Relaxed structures: Ti8C5

In Ti8C5, one C atom in 10 (site 2 of 3) was replaced by B, N or P. All runs used one cell of 26 atoms, in which the atoms and the lattice relaxed.

B substituting for C (site 2 of 3) in Ti8C5 (R-3m), 1 in 10, relaxed in PBEsol:
{"group": "R-3m", "cell": {"a": 6.109, "c": 29.499}, "sites": [["B", "3a", 0, 0, 0], ["C", "3b", 0, 0, 0.5], ["C", "6c", 0, 0, 0.2495], ["C", "9d", 0, 0.5, 0.5], ["C", "9e", 0, 0.5, 0], ["Ti", "6c", 0, 0, 0.1274], ["Ti", "6c", 0, 0, 0.3721], ["Ti", "18h", 0.0089, 0.5045, 0.8726], ["Ti", "18h", 0.016, 0.508, 0.3737]]}

N substituting for C (site 2 of 3) in Ti8C5 (R-3m), 1 in 10, relaxed in PBEsol:
{"group": "R-3m", "cell": {"a": 6.054, "c": 29.445}, "sites": [["C", "3b", 0, 0, 0.5], ["C", "6c", 0, 0, 0.2503], ["C", "9d", 0, 0.5, 0.5], ["C", "9e", 0, 0.5, 0], ["N", "3a", 0, 0, 0], ["Ti", "6c", 0, 0, 0.1278], ["Ti", "6c", 0, 0, 0.3725], ["Ti", "18h", 0.0072, 0.5036, 0.3726], ["Ti", "18h", 0.0089, 0.5044, 0.873]]}

P substituting for C (site 2 of 3) in Ti8C5 (R-3m), 1 in 10, relaxed in PBEsol:
{"group": "R-3m", "cell": {"a": 6.186, "c": 29.624}, "sites": [["C", "3b", 0, 0, 0.5], ["C", "6c", 0, 0, 0.2478], ["C", "9d", 0, 0.5, 0.5], ["C", "9e", 0, 0.5, 0], ["P", "3a", 0, 0, 0], ["Ti", "6c", 0, 0, 0.1277], ["Ti", "6c", 0, 0, 0.3718], ["Ti", "18h", 0.0102, 0.5051, 0.8718], ["Ti", "18h", 0.0305, 0.5152, 0.375]]}
